Relaxed structures: YWO4

One point defect at a time was put into YWO4: O vacancy (3-fold site); W vacancy; H interstitial. The perfect cell has 24 atoms. Its lattice was held, and the atoms relaxed.

YWO4 (C2/c), relaxed in PBEsol:
{"group": "C2/c", "cell": {"a": 6.722, "b": 10.915, "c": 5.021, "beta": 129.06}, "sites": [["O", "8f", 0.1264, 0.2069, 0.1228], ["O", "8f", 0.2447, 0.028, 0.7206], ["W", "4e", 0, 0.0908, 0.25], ["Y", "4e", 0, 0.3659, 0.75]]}

A neutral O vacancy (3-fold site) in YWO4 (C2/c), 24-atom cell, relaxed in r2SCAN:
23
Lattice="-0.1949 -5.4942 -3.9049 -0.1949 5.4942 -3.9049 6.7638 0 0.0084" pbc="T T T"
O 6.074 -1.788 -6.203
W 1.719 2.392 -6.023
Y 1.396 -2.591 -5.939
O 3.446 1.175 -5.852
O 6.162 0.904 -5.609
O 3.474 -1.708 -5.435
O 1.15 -0.838 -4.289
O 4.427 4.763 -4.277
O 5.002 -3.589 -4.104
O 1.527 1.736 -4.132
Y 3.214 0.076 -3.875
W -0.145 0.372 -3.949
O 1.178 -3.635 -3.84
W 2.966 -4.824 -3.738
O 4.819 1.861 -3.663
O 5.267 -0.778 -3.482
O 1.813 4.752 -3.418
O -0.021 1.099 -2.18
W 4.926 2.552 -1.908
Y 5.092 -2.482 -1.849
O 3.247 1.205 -1.779
O 0.428 -1.847 -1.653
Y 6.668 -0.044 -0.067

A neutral O vacancy (3-fold site) in YWO4 (C2/c), 24-atom cell, relaxed in PBEsol:
23
Lattice="-0.1927 -5.4576 -3.899 -0.1927 5.4576 -3.899 6.7215 0 0.0068" pbc="T T T"
O 6.044 -1.763 -6.229
W 1.692 2.399 -5.993
Y 1.39 -2.564 -5.906
O 3.413 1.169 -5.855
O 6.128 0.91 -5.629
O 3.456 -1.696 -5.41
O 1.141 -0.83 -4.293
O 4.384 4.723 -4.284
O 4.955 -3.587 -4.077
O 1.507 1.741 -4.121
Y 3.192 0.062 -3.883
W -0.16 0.397 -3.942
W 2.97 -4.806 -3.752
O 1.191 -3.617 -3.811
O 4.81 1.828 -3.684
O 5.23 -0.789 -3.462
O 1.816 4.713 -3.413
O -0.03 1.108 -2.15
Y 5.053 -2.473 -1.861
W 4.907 2.515 -1.912
O 3.237 1.183 -1.79
O 0.438 -1.809 -1.64
Y 6.624 -0.042 -0.055

A neutral W vacancy in YWO4 (C2/c), 24-atom cell, relaxed in r2SCAN:
23
Lattice="-0.1949 -5.4942 -3.9049 -0.1949 5.4942 -3.9049 6.7638 0 0.0084" pbc="T T T"
O 5.985 -1.854 -6.23
W 1.612 2.55 -5.96
Y 1.331 -2.597 -5.875
O 3.112 1.408 -5.753
O 6.219 0.934 -5.67
O 3.426 -1.624 -5.373
O 1.095 -0.788 -4.326
O 5.136 -3.53 -4.151
O 4.658 4.42 -4.239
O 1.349 1.814 -4.105
Y 3.187 0.178 -3.901
W -0.195 0.415 -3.905
Y -0.195 5.467 -3.905
O 1.238 -3.53 -3.651
O 5.025 1.814 -3.696
O 1.716 4.42 -3.562
O 5.279 -0.788 -3.476
O 2.948 -1.624 -2.429
O 0.155 0.934 -2.131
O 3.262 1.408 -2.048
Y 5.043 -2.597 -1.926
W 4.762 2.55 -1.841
O 0.389 -1.854 -1.572

A neutral W vacancy in YWO4 (C2/c), 24-atom cell, relaxed in PBEsol:
23
Lattice="-0.1927 -5.4576 -3.899 -0.1927 5.4576 -3.899 6.7215 0 0.0068" pbc="T T T"
O 5.962 -1.831 -6.216
W 1.574 2.503 -5.961
Y 1.343 -2.577 -5.861
O 6.238 0.963 -5.678
O 3.082 1.371 -5.748
O 3.425 -1.628 -5.361
O 1.096 -0.786 -4.313
O 4.624 4.422 -4.285
O 5.108 -3.517 -4.109
O 1.35 1.81 -4.071
Y 3.168 0.165 -3.896
W -0.193 0.429 -3.899
Y -0.193 5.424 -3.899
O 1.229 -3.517 -3.682
O 4.986 1.81 -3.72
O 5.24 -0.786 -3.479
O 1.712 4.422 -3.507
O 2.912 -1.628 -2.431
O 0.098 0.963 -2.113
O 3.254 1.371 -2.043
Y 4.993 -2.577 -1.931
W 4.762 2.503 -1.83
O 0.374 -1.831 -1.575

A neutral H interstitial in YWO4 (C2/c), 24-atom cell, relaxed in r2SCAN:
25
Lattice="-0.1949 -5.4942 -3.9049 -0.1949 5.4942 -3.9049 6.7638 0 0.0084" pbc="T T T"
Y 6.376 -0.126 -7.621
O 5.988 -1.842 -6.109
O 3.127 1.153 -5.942
W 1.406 2.435 -5.798
Y 1.204 -2.617 -5.707
Y 4.785 2.889 -5.688
O 6.401 1.058 -5.564
O 3.335 -1.777 -5.355
O 4.521 4.705 -4.286
O 1.036 -0.83 -4.189
H 2.316 4.047 -4.159
W 3.462 -4.779 -3.989
O 1.517 1.8 -3.992
Y 3.127 -0.016 -3.888
O 5.222 -3.646 -3.832
W 6.472 0.373 -3.762
O 1.437 -3.736 -3.646
O 4.798 1.728 -3.637
O 1.97 4.693 -3.533
O 5.197 -0.857 -3.359
O 2.862 -1.773 -2.258
O -0.063 0.999 -2.023
O 2.954 1.097 -1.865
W 4.702 2.318 -1.73
O 0.303 -1.828 -1.436

A neutral H interstitial in YWO4 (C2/c), 24-atom cell, relaxed in PBEsol:
25
Lattice="-0.1927 -5.4576 -3.899 -0.1927 5.4576 -3.899 6.7215 0 0.0068" pbc="T T T"
Y 6.34 -0.112 -7.614
O 5.958 -1.812 -6.111
O 3.087 1.125 -5.907
W 1.386 2.39 -5.775
Y 1.219 -2.597 -5.714
Y 4.756 2.871 -5.674
O 6.366 1.063 -5.577
O 3.338 -1.762 -5.328
H 2.228 4.089 -4.318
O 4.491 4.669 -4.272
O 1.035 -0.849 -4.202
W 3.436 -4.754 -3.955
O 1.489 1.749 -3.956
Y 3.113 -0.029 -3.859
O 5.179 -3.609 -3.815
W 6.443 0.373 -3.76
O 1.454 -3.732 -3.653
O 4.786 1.723 -3.645
O 1.969 4.642 -3.548
O 5.173 -0.859 -3.319
O 2.833 -1.755 -2.236
O -0.096 1.025 -1.996
O 2.965 1.089 -1.855
W 4.704 2.302 -1.739
O 0.303 -1.808 -1.408
